Relaxed structures: Sc4SbS3

In Sc4SbS3, one Sb atom in 6 was replaced by Mn, As or Pb. All runs used one cell of 48 atoms, in which the atoms and the lattice relaxed.

Sc4SbS3 (P63/mmc), relaxed in r2SCAN:
{"group": "P6_3/mmc", "cell": {"a": 3.771, "c": 25.16}, "sites": [["S", "2a", 0, 0, 0], ["S", "4f", "1/3", "2/3", 0.6172], ["Sb", "2c", "1/3", "2/3", 0.25], ["Sc", "4e", 0, 0, 0.1743], ["Sc", "4f", "1/3", "2/3", 0.0593]]}

Sc4SbS3 (P63/mmc), relaxed in PBEsol:
{"group": "P6_3/mmc", "cell": {"a": 3.706, "c": 25.047}, "sites": [["S", "2a", 0, 0, 0], ["S", "4f", "1/3", "2/3", 0.6169], ["Sb", "2c", "1/3", "2/3", 0.25], ["Sc", "4e", 0, 0, 0.1727], ["Sc", "4f", "1/3", "2/3", 0.0594]]}

Sc4SbS3 (P63/mmc), relaxed in HISS:
{"group": "P6_3/mmc", "cell": {"a": 3.767, "c": 24.867}, "sites": [["S", "2a", 0, 0, 0], ["S", "4f", "1/3", "2/3", 0.6173], ["Sb", "2c", "1/3", "2/3", 0.25], ["Sc", "4e", 0, 0, 0.1749], ["Sc", "4f", "1/3", "2/3", 0.0589]]}

Sc4SbS3 (P63/mmc), relaxed in HSE06:
{"group": "P6_3/mmc", "cell": {"a": 3.753, "c": 25.075}, "sites": [["S", "2a", 0, 0, 0], ["S", "4f", "1/3", "2/3", 0.1173], ["Sb", "2d", "1/3", "2/3", 0.75], ["Sc", "4e", 0, 0, 0.1742], ["Sc", "4f", "1/3", "2/3", 0.5599]]}

Mn substituting for Sb in Sc4SbS3 (P63/mmc), 1 in 6, spin-polarized, relaxed in r2SCAN:
{"group": "P-62m", "cell": {"a": 6.438, "c": 25.747}, "sites": [["Mn", "1a", 0, 0, 0], ["S", "2e", 0, 0, 0.3685], ["S", "4h", "1/3", "2/3", 0.3688], ["S", "6i", 0, 0.3349, 0.1359], ["S", "6i", 0, 0.6665, 0.2522], ["Sb", "2c", "1/3", "2/3", 0], ["Sb", "3g", 0, 0.3327, 0.5], ["Sc", "2e", 0, 0, 0.1934], ["Sc", "4h", "1/3", "2/3", 0.1924], ["Sc", "6i", 0, 0.3351, 0.312], ["Sc", "6i", 0, 0.6657, 0.425], ["Sc", "6i", 0, 0.6667, 0.0801]]}

Mn substituting for Sb in Sc4SbS3 (P63/mmc), 1 in 6, spin-polarized, relaxed in PBEsol:
{"group": "P-62m", "cell": {"a": 6.339, "c": 25.524}, "sites": [["Mn", "1a", 0, 0, 0], ["S", "2e", 0, 0, 0.3677], ["S", "4h", "1/3", "2/3", 0.3679], ["S", "6i", 0, 0.3352, 0.1352], ["S", "6i", 0, 0.6666, 0.2515], ["Sb", "2c", "1/3", "2/3", 0], ["Sb", "3g", 0, 0.3327, 0.5], ["Sc", "2e", 0, 0, 0.1926], ["Sc", "4h", "1/3", "2/3", 0.192], ["Sc", "6i", 0, 0.3346, 0.3112], ["Sc", "6i", 0, 0.6659, 0.4232], ["Sc", "6i", 0, 0.6674, 0.0799]]}

Mn substituting for Sb in Sc4SbS3 (P63/mmc), 1 in 6, spin-polarized, relaxed in HISS:
{"group": "P-62m", "cell": {"a": 6.407, "c": 25.664}, "sites": [["Mn", "1a", 0, 0, 0], ["S", "2e", 0, 0, 0.3689], ["S", "4h", "1/3", "2/3", 0.3695], ["S", "6i", 0, 0.3333, 0.137], ["S", "6i", 0, 0.666, 0.253], ["Sb", "2c", "1/3", "2/3", 0], ["Sb", "3g", 0, 0.3319, 0.5], ["Sc", "2e", 0, 0, 0.194], ["Sc", "4h", "1/3", "2/3", 0.1923], ["Sc", "6i", 0, 0.3373, 0.3132], ["Sc", "6i", 0, 0.6632, 0.0815], ["Sc", "6i", 0, 0.6649, 0.4257]]}

Mn substituting for Sb in Sc4SbS3 (P63/mmc), 1 in 6, spin-polarized, relaxed in HSE06:
{"group": "P-62m", "cell": {"a": 6.405, "c": 25.737}, "sites": [["Mn", "1a", 0, 0, 0], ["S", "2e", 0, 0, 0.3687], ["S", "4h", "1/3", "2/3", 0.3693], ["S", "6i", 0, 0.3331, 0.1367], ["S", "6i", 0, 0.6659, 0.2528], ["Sb", "2c", "1/3", "2/3", 0], ["Sb", "3g", 0, 0.332, 0.5], ["Sc", "2e", 0, 0, 0.1938], ["Sc", "4h", "1/3", "2/3", 0.1921], ["Sc", "6i", 0, 0.3368, 0.313], ["Sc", "6i", 0, 0.663, 0.0814], ["Sc", "6i", 0, 0.6651, 0.4251]]}

As substituting for Sb in Sc4SbS3 (P63/mmc), 1 in 6, relaxed in r2SCAN:
{"group": "P-62m", "cell": {"a": 6.535, "c": 24.968}, "sites": [["As", "1a", 0, 0, 0], ["S", "2e", 0, 0, 0.3663], ["S", "4h", "1/3", "2/3", 0.3665], ["S", "6i", 0, 0.3371, 0.1305], ["S", "6i", 0, 0.6671, 0.2485], ["Sb", "2c", "1/3", "2/3", 0], ["Sb", "3g", 0, 0.3335, 0.5], ["Sc", "2e", 0, 0, 0.189], ["Sc", "4h", "1/3", "2/3", 0.1895], ["Sc", "6i", 0, 0.3335, 0.3078], ["Sc", "6i", 0, 0.6669, 0.4239], ["Sc", "6i", 0, 0.6795, 0.072]]}

As substituting for Sb in Sc4SbS3 (P63/mmc), 1 in 6, relaxed in PBEsol:
{"group": "P-62m", "cell": {"a": 6.419, "c": 24.875}, "sites": [["As", "1a", 0, 0, 0], ["S", "2e", 0, 0, 0.3659], ["S", "4h", "1/3", "2/3", 0.3661], ["S", "6i", 0, 0.3376, 0.1306], ["S", "6i", 0, 0.6674, 0.2484], ["Sb", "2c", "1/3", "2/3", 0], ["Sb", "3g", 0, 0.3334, 0.5], ["Sc", "2e", 0, 0, 0.1882], ["Sc", "4h", "1/3", "2/3", 0.1889], ["Sc", "6i", 0, 0.3336, 0.3082], ["Sc", "6i", 0, 0.6668, 0.4223], ["Sc", "6i", 0, 0.6785, 0.0734]]}

As substituting for Sb in Sc4SbS3 (P63/mmc), 1 in 6, relaxed in HSE06:
{"group": "P-62m", "cell": {"a": 6.519, "c": 24.79}, "sites": [["As", "1a", 0, 0, 0], ["S", "2e", 0, 0, 0.3662], ["S", "4h", "1/3", "2/3", 0.3665], ["S", "6i", 0, 0.3377, 0.1307], ["S", "6i", 0, 0.6672, 0.2485], ["Sb", "2c", "1/3", "2/3", 0], ["Sb", "3g", 0, 0.3328, 0.5], ["Sc", "2e", 0, 0, 0.1893], ["Sc", "4h", "1/3", "2/3", 0.1899], ["Sc", "6i", 0, 0.3337, 0.3075], ["Sc", "6i", 0, 0.6668, 0.4239], ["Sc", "6i", 0, 0.68, 0.0722]]}

Pb substituting for Sb in Sc4SbS3 (P63/mmc), 1 in 6, relaxed in r2SCAN:
{"group": "P-62m", "cell": {"a": 6.501, "c": 25.397}, "sites": [["Pb", "1a", 0, 0, 0], ["S", "2e", 0, 0, 0.368], ["S", "4h", "1/3", "2/3", 0.3679], ["S", "6i", 0, 0.3326, 0.1345], ["S", "6i", 0, 0.6667, 0.2512], ["Sb", "2c", "1/3", "2/3", 0], ["Sb", "3g", 0, 0.3333, 0.5], ["Sc", "2e", 0, 0, 0.1922], ["Sc", "4h", "1/3", "2/3", 0.1923], ["Sc", "6i", 0, 0.3332, 0.3104], ["Sc", "6i", 0, 0.6632, 0.0786], ["Sc", "6i", 0, 0.6666, 0.4246]]}

Pb substituting for Sb in Sc4SbS3 (P63/mmc), 1 in 6, relaxed in PBEsol:
{"group": "P-62m", "cell": {"a": 6.37, "c": 25.443}, "sites": [["Pb", "1a", 0, 0, 0], ["S", "2e", 0, 0, 0.3681], ["S", "4h", "1/3", "2/3", 0.368], ["S", "6i", 0, 0.3311, 0.1361], ["S", "6i", 0, 0.6664, 0.252], ["Sb", "2c", "1/3", "2/3", 0], ["Sb", "3g", 0, 0.3333, 0.5], ["Sc", "2e", 0, 0, 0.193], ["Sc", "4h", "1/3", "2/3", 0.1927], ["Sc", "6i", 0, 0.3333, 0.3112], ["Sc", "6i", 0, 0.6602, 0.0817], ["Sc", "6i", 0, 0.6665, 0.4234]]}

Pb substituting for Sb in Sc4SbS3 (P63/mmc), 1 in 6, relaxed in HSE06:
{"group": "P-62m", "cell": {"a": 6.457, "c": 25.413}, "sites": [["Pb", "1a", 0, 0, 0], ["S", "2e", 0, 0, 0.3684], ["S", "4h", "1/3", "2/3", 0.3683], ["S", "6i", 0, 0.3318, 0.1353], ["S", "6i", 0, 0.6665, 0.2518], ["Sb", "2c", "1/3", "2/3", 0], ["Sb", "3g", 0, 0.3332, 0.5], ["Sc", "2e", 0, 0, 0.192], ["Sc", "4h", "1/3", "2/3", 0.1919], ["Sc", "6i", 0, 0.3332, 0.3114], ["Sc", "6i", 0, 0.6617, 0.0801], ["Sc", "6i", 0, 0.6667, 0.4247]]}
